Relaxed structures: VWN2

In VWN2, every W atom was replaced by Mo or Ta. Each began in the structure of VWN2, and the atoms and the lattice relaxed within its symmetry.

VWN2 (Imm2), relaxed in PBEsol (our DFT code):
{"group": "Imm2", "cell": {"a": 2.799, "b": 5.465, "c": 4.828}, "sites": [["N", "4d", 0, 0.25, 0.6669], ["V", "2a", 0, 0, 0.9982], ["W", "2b", 0, 0.5, 0.0015]]}

VWN2 (Imm2), relaxed in RPBE (SIESTA):
{"group": "Imm2", "cell": {"a": 2.845, "b": 5.555, "c": 4.91}, "sites": [["N", "4d", 0, 0.2491, 0.667], ["V", "2a", 0, 0, 0.9976], ["W", "2b", 0, 0.5, 0.0016]]}

VMoN2 (Imm2), relaxed in PBE (VASP):
{"group": "Imm2", "cell": {"a": 2.819, "b": 5.486, "c": 4.873}, "sites": [["Mo", "2b", 0, 0.5, 0.0006], ["N", "4d", 0, 0.2518, 0.6665], ["V", "2a", 0, 0, 0.9997]]}

VMoN2 (Imm2), relaxed in r2SCAN (our DFT code):
{"group": "Imm2", "cell": {"a": 2.807, "b": 5.463, "c": 4.852}, "sites": [["Mo", "2b", 0, 0.5, 0.0008], ["N", "4d", 0, 0.2522, 0.6664], ["V", "2a", 0, 0, 0.9997]]}

VMoN2 (Imm2), relaxed in RPBE (SIESTA):
{"group": "Imm2", "cell": {"a": 2.837, "b": 5.521, "c": 4.906}, "sites": [["Mo", "2b", 0, 0.5, 0.0008], ["N", "4d", 0, 0.2519, 0.6665], ["V", "2a", 0, 0, 0.9995]]}

VTaN2 (Imm2), held on the lattice of VWN2, relaxed in PBEsol (our DFT code):
{"group": "Imm2", "cell": {"a": 2.799, "b": 5.465, "c": 4.828}, "sites": [["N", "4d", 0, 0.2541, 0.6655], ["Ta", "2b", 0, 0.5, 0.999], ["V", "2a", 0, 0, 0.0033]]}

VTaN2 (Imm2), held on the lattice of VWN2, relaxed in PBE (VASP):
{"group": "Imm2", "cell": {"a": 2.825, "b": 5.519, "c": 4.877}, "sites": [["N", "4d", 0, 0.2535, 0.6657], ["Ta", "2b", 0, 0.5, 0.9985], ["V", "2a", 0, 0, 0.0034]]}

VTaN2 (Imm2), held on the lattice of VWN2, relaxed in r2SCAN (our DFT code):
{"group": "Imm2", "cell": {"a": 2.813, "b": 5.489, "c": 4.852}, "sites": [["N", "4d", 0, 0.2535, 0.6657], ["Ta", "2b", 0, 0.5, 0.9983], ["V", "2a", 0, 0, 0.0035]]}
